Relaxed structures: Be3ZnO3Se

In Be3ZnO3Se, one Zn atom in 4 was replaced by Cu or In. All runs used one cell of 32 atoms, in which the atoms and the lattice relaxed.

Cu substituting for Zn in Be3ZnO3Se (Pm), 1 in 4, spin-polarized, relaxed in PBEsol (VASP):
32
Lattice="-4.7555 0 -5.489 5.7199 0 -5.5152 5.2377 -5.9857 -0.0131" pbc="T T T"
O 5.063 -4.489 -9.844
Be 1.481 -1.502 -9.676
Be 5.039 -2.993 -9.144
Be -0.199 0 -9.131
O 1.717 -2.987 -9.012
O 1.673 -0.003 -9.023
Be 7.85 -5.96 -7.769
O 4.215 -2.947 -7.762
Be 2.623 -2.984 -7.722
O -1.022 -0.046 -7.749
Zn 4.683 -4.489 -6.525
Zn -0.53 -1.609 -6.507
Zn 4.708 -1.384 -6.52
Se 7.12 -4.489 -6.276
Se 1.911 -1.486 -6.255
Se 1.943 -4.489 -6.246
O 4.644 -4.489 -4.424
O -0.612 -1.491 -4.429
O 4.626 -1.502 -4.442
Be 0.95 -4.489 -4.204
Be 6.251 -4.489 -4.17
Be 0.998 -1.491 -4.174
Be 4.532 -5.975 -3.678
Be 4.532 -3.004 -3.678
O 1.191 -2.99 -3.521
O 1.234 -0.006 -3.51
Be 2.13 -3.018 -2.253
O 3.691 -2.989 -2.345
O -1.547 -0.004 -2.332
Be 2.141 -0.009 -2.22
Cu 4.294 -4.489 -0.955
Se 1.429 -1.507 -0.753

In substituting for Zn in Be3ZnO3Se (Pm), 1 in 4, relaxed in PBEsol (VASP):
32
Lattice="-4.8046 0 -5.5322 5.6426 0 -5.4391 5.2236 -6.2653 0.0465" pbc="T T T"
O 5.021 -4.699 -9.669
Be 1.399 -1.588 -9.675
Be -0.213 -0.029 -9.071
O 1.588 -3.144 -8.986
Be 5.011 -3.103 -9.025
O 1.56 -0.035 -9
O -1.115 -0.035 -7.752
Be 2.489 -3.127 -7.653
O 4.108 -3.098 -7.706
Be 2.441 -0.053 -7.678
Zn 4.574 -4.699 -6.486
Zn -0.697 -1.55 -6.498
Zn 4.527 -1.582 -6.451
Se 7.032 -4.699 -6.271
Se 1.773 -1.578 -6.291
Se 2.022 -4.699 -6.168
O -0.631 -1.555 -4.405
O 4.593 -1.578 -4.359
O 4.605 -4.699 -4.307
Be 0.98 -1.545 -4.189
Be 0.978 -4.699 -4.094
Be 6.2 -4.699 -4.106
Be -0.671 -0.018 -3.675
Be 4.553 -3.115 -3.628
O 6.393 -6.254 -3.454
O 1.141 -3.098 -3.514
O -1.592 -0.096 -2.367
O 3.632 -3.036 -2.32
Be 2.022 -3.08 -2.192
Be 2.07 -0.006 -2.168
In 4.168 -4.699 -0.975
Se 1.354 -1.554 -0.805
